Crystal record: TlAg3Se2 (C2/m)

TlAg3Se2 was modelled from KAg3Se2 (C2/m) by replacing K by Tl.

r2SCAN: meta-GGA DFT (VASP), gave the structure
HSE03: hybrid DFT (VASP), at the r2SCAN geometry
PBE: plane-wave DFT (VASP), relaxed for itself

Computing times, on virtual CPUs of a shared server
Method | k-points | One run
r2SCAN (VASP) | 5×5×3 | not given
r2SCAN (GPAW) | 5×5×3 | 7.7 min on 8 CPUs
PBE (VASP) | 5×5×3 | not given
LAK (VASP) | 5×5×3 | not given
HSE03 (VASP) | 3×3×2 | not given
One run is the wall time to compute the 12-atom cell from scratch, at fixed geometry with those k-points, plus any analysis of its bands, orbitals and charges, which differs between methods.

The HSE03 k-mesh misses a band edge, which was reached by a step of 0.17 eV along the r2SCAN bands. Spin-orbit coupling is left out of the properties listed below, though the crystal holds Tl.

The crystal is monoclinic (C2/m). Its primitive cell in extended XYZ format, in Å:
12
Lattice="0 -4.33 0 -8.2463 2.165 -0.0218 3.7442 0 -8.0358" pbc="T T T"
Tl -2.478 -2.165 -7.652
Tl -2.024 0 -0.405
Se 0.508 -2.165 -1.65
Se -5.01 0 -6.408
Se -3.796 -2.165 -2.369
Se -0.706 0 -5.688
Ag -5.081 -2.165 -4.811
Ag 0.579 0 -3.247
Ag -3.059 0 -4.523
Ag -1.443 -2.165 -3.534
Ag -5.414 0 -2.836
Ag 0.912 -2.165 -5.222

At 0 K, the machine-learned potential MACE-MPA-0 finds no imaginary vibration in a supercell of 24 atoms.

Property | r2SCAN | HSE03 | PBE
Band gap (eV) | 0.67 | 0.94 | 0.34
Formation energy (eV/atom) | −0.227 | n/a | −0.174
Volume per atom (Å³) | 23.94 | n/a | 24.64
Harmonic-mean electron mass (m_e) | 0.328 | n/a | 0.218
Harmonic-mean hole mass (m_e) | 0.35 | n/a | 0.30

In r2SCAN the gap is indirect; the valence edge is mainly Se p and Ag d. LAK in the program VASP disagrees on the volume per atom, giving 26.40 Å³.